Relaxed structures: La2Ti2O7

In La2Ti2O7, one Ti atom in 8 (5-fold site) was replaced by Sc or Nb. All runs used one cell of 44 atoms, in which the atoms and the lattice relaxed.

Sc substituting for Ti (5-fold site) in La2Ti2O7 (Cmc21), 1 in 8, relaxed in PBEsol:
44
Lattice="-5.52 3.9103 -0.0017 5.5204 3.9108 0.0005 -0.0021 1.9572 -12.9238" pbc="T T T"
O 2.944 5.804 -12.711
O -2.58 5.931 -12.713
O 1.288 3.911 -11.719
O 1.403 7.824 -11.696
La -1.415 3.893 -11.525
La -1.425 7.838 -11.51
Ti -4.105 5.881 -11.44
Ti 1.41 5.854 -11.446
O -0.286 1.955 -10.565
O -0.293 5.87 -10.646
O -2.978 5.922 -10.052
O 2.537 5.817 -10.045
O -1.475 3.832 -9.027
O -1.425 7.899 -9.009
Sc -1.161 5.862 -8.766
Ti 4.385 5.87 -8.726
O 0.347 1.965 -7.706
La -3.674 3.888 -7.53
La 1.859 3.935 -7.543
O 0.384 5.862 -7.53
O -2.402 5.864 -7.176
O 3.229 5.869 -7.239
O 0.404 3.889 -5.603
O 0.396 7.845 -5.596
La -0.94 5.865 -5.359
La -0.904 1.961 -5.213
O -2.463 3.855 -5.214
O 3.063 3.968 -5.21
Ti 1.602 3.919 -4.154
Ti -3.919 3.905 -4.15
O 1.503 1.956 -3.977
O 1.281 5.866 -3.891
O -0.239 3.694 -2.961
O -0.216 8.029 -2.934
O -3.056 3.892 -2.391
O 2.461 3.931 -2.388
Ti -1.313 3.906 -1.52
Ti 4.198 3.914 -1.515
La 1.377 1.954 -1.428
O -1.367 5.866 -1.396
La 1.422 5.871 -1.356
O -1.482 1.955 -1.173
O -5.342 3.885 -0.279
O 0.209 3.936 -0.325
